Trigonal TlAuSnF6 from first principles

This crystal was derived from Tl2SnF6 (P-3m1) by replacing 50% of the Tl by Cs in an ordered pattern, then replacing Cs by Au.

How was it computed?
The geometry is from PBE (our DFT code, 420 eV cutoff) under symmetry constraints. Single-point runs followed with G0W0@PBEsol (VASP). Values from the machine-learned potential SevenNet-0 follow a separate relaxation.

Computing times, on virtual CPUs of a shared Intel Xeon (Granite Rapids) server
Method | k-points | One run
PBE (our DFT code) | 5×5×5 | not given
MS2 (GPAW) | 5×5×5 | 4.2 min on 2 CPUs
HSE06@PBE (GPAW) | 3×3×3 | 2.5 min on 2 CPUs
G0W0@PBEsol (VASP) | 2×2×2 | not given
SevenNet-0 | n/a | under 1 s on 1 CPU
One run is the wall time to compute the 9-atom cell from scratch, at fixed geometry with those k-points, plus any analysis of its bands, orbitals and charges, which differs between methods.

An atom moved by 1.0 Å as the cell relaxed, so its bonds may not be those that it was built with. A machine-learned potential finds that this structure, once disturbed, distorts and gains at least 79 meV per atom. The G0W0@PBEsol gap is rough, as its k-mesh is coarse. Spin-orbit coupling is left out of the properties listed below, though the crystal holds Tl.

Where are the atoms?
The crystal is trigonal (P3m1). Its primitive cell in extended XYZ format, in Å:
9
Lattice="6.0012 0 0 -3.0006 5.1972 0 0 0 5.0438" pbc="T T T"
F 4.58 0.82 3.853
F 3.001 3.556 3.853
F 1.421 0.82 3.853
F -1.566 4.369 1.09
F 0 1.657 1.09
F 1.566 4.369 1.09
Sn 0 0 5.031
Au 3.001 1.732 2.178
Tl 0 3.465 3.181

What does the calculation predict?
Method | Band gap (eV) | Formation energy (eV/atom) | Volume per atom (Å³) | Harmonic-mean electron mass (m_e)
PBE | 1.72 | −1.797 | 17.48 | 1.840
G0W0@PBEsol | 3.80 | n/a | n/a | n/a
SevenNet-0 | n/a | −1.788 | 16.55 | n/a

In PBE the gap is indirect; the valence edge is mainly Au d; the conduction edge is mainly Au s. PBEsol in the program VASP disagrees on the harmonic-mean electron mass, giving 1.354 m_e.

What is known of its stability?
At 0 K, PBE finds it unstable, with imaginary vibration at the zone centre (down to 89i cm⁻¹).